Ge3Br2I4 (P-3m1)

The starting structure is that of GeI2 (P-3m1), with 1/3 of the I replaced by Br in one ordered arrangement.

Structure relaxed by rev-vdW-DF2 in the program VASP. Also run on that structure: the hybrid HSE06@PBE (GPAW) and all-electron LDA+SOC (FLEUR).

Computing times, on virtual CPUs of a shared server
Method | k-points | One run
rev-vdW-DF2 (VASP) | 7×7×1 | not given
LDA+SOC (FLEUR) | 7×7×1 | not given
rSCAN (GPAW) | 7×7×1 | 1.9 min on 2 CPUs
HSE06@PBE (GPAW) | 4×4×1 | 58 s on 2 CPUs
One run is the wall time to compute the 9-atom cell from scratch, at fixed geometry with those k-points, plus any analysis of its bands, orbitals and charges, which differs between methods.

The HSE06@PBE k-mesh misses a band edge, which was reached by a step of 0.16 eV along the rev-vdW-DF2 bands. The formation energy's elemental references include the Br2 molecule and the I2 molecule. In rev-vdW-DF2, the valence edge lies off the points of symmetry and was only roughly located, which at times puts the hole mass 10% or more off.

Property | Method and value
Band gap (eV) | rev-vdW-DF2 gives 1.18, HSE06@PBE gives 1.82, LDA+SOC gives 0.99
Formation energy (eV/atom) | rev-vdW-DF2 gives −0.696
Volume per atom (Å³) | rev-vdW-DF2 gives 33.75
Harmonic-mean electron mass (m_e) | rev-vdW-DF2 gives 0.482
Harmonic-mean hole mass (m_e) | rev-vdW-DF2 gives 1.41
Highest TO phonon at Γ (cm⁻¹) | rev-vdW-DF2 gives 189

In rev-vdW-DF2 the gap is indirect; the valence edge is mainly I p and Ge s; the conduction edge is mainly Ge p. LDA in the program GPAW disagrees on the volume per atom, giving 31.28 Å³.

At 0 K, rev-vdW-DF2 finds no imaginary vibration at the zone centre, though local-orbital optB88-vdW in the program CP2K finds it unstable, with imaginary vibration at the zone centre (down to 27i cm⁻¹).

{"space_group": "P-3m1 (No. 164)", "abc_angstrom": [4.17, 4.17, 20.169], "angles": [90, 90, 120], "sites": [["Ge", "2d", 0.6667, 0.3333, 0.3264], ["Ge", "1a", 0, 0, 0], ["Br", "2d", 0.6667, 0.3333, 0.0769], ["I", "2d", 0.3333, 0.6667, 0.4156], ["I", "2c", 0, 0, 0.2373]]}